Computed properties of PtPdZn4 (C2/m)

The starting structure is a calculated one from the Alexandria database (agm005784337).

How was it computed?
We optimised the atoms and lattice with plane-wave r2SCAN in our DFT code, keeping the symmetry. For comparison we relaxed it with PBEsol (our DFT code) and the machine-learned potential PET-MAD-S 1.6.

Computing times, on virtual CPUs of a shared AMD EPYC server
Method | k-points | One run
r2SCAN (our DFT code) | 11×11×7 | 2.2 min on 1 CPU
r2SCAN (VASP) | 11×11×7 | not given
PBEsol (our DFT code) | 11×11×7 | 74 s on 1 CPU
r2SCAN+SOC (our DFT code) | 11×11×7 | 63 s on 4 CPUs
HSE06 (our DFT code) | 10×10×7 | 45 s on 8 CPUs
PET-MAD-S 1.6 | n/a | under 1 s on 1 CPU
One run is the wall time to compute the 6-atom cell from scratch, at fixed geometry with those k-points, plus any analysis of its bands, orbitals and charges, which differs between methods.

The density of states is a broadened average over interpolated bands, and can be 20% or more from the value at the Fermi level itself.

Where are the atoms?
The crystal is monoclinic (C2/m). Its primitive cell in fractional coordinates:
a, b, c = 4.687, 4.687, 5.605 Å; α, β, γ = 107.25°, 107.25°, 46.2°
Zn 0.3339 0.3339 0.6669
Zn 0.6661 0.6661 0.3331
Zn 0.3361 0.3361 0.1686
Zn 0.6639 0.6639 0.8314
Pd 0 0 0
Pt 0 0 0.5

What does the calculation predict?
Property | Method and value
Formation energy (eV/atom) | r2SCAN gives −0.442, PBEsol gives −0.417, PET-MAD-S 1.6 gives −0.456
Volume per atom (Å³) | r2SCAN gives 14.02, PBEsol gives 13.81, PET-MAD-S 1.6 gives 14.10
Bulk modulus (GPa) | PBEsol gives 154, PET-MAD-S 1.6 gives 123
Density of states at E_F (states/eV per atom) | r2SCAN gives 0.27, PBEsol gives 0.28
Shear modulus (GPa) | PBEsol gives 49, PET-MAD-S 1.6 gives 31
Debye temperature from elasticity (K) | PBEsol gives 292, PET-MAD-S 1.6 gives 233
Highest phonon at Γ (cm⁻¹) | PBEsol gives 212, PET-MAD-S 1.6 gives 207

It has no band gap in r2SCAN. It has none in HSE06 either.

What is known of its stability?
At 0 K, PBEsol finds no imaginary vibration at the zone centre.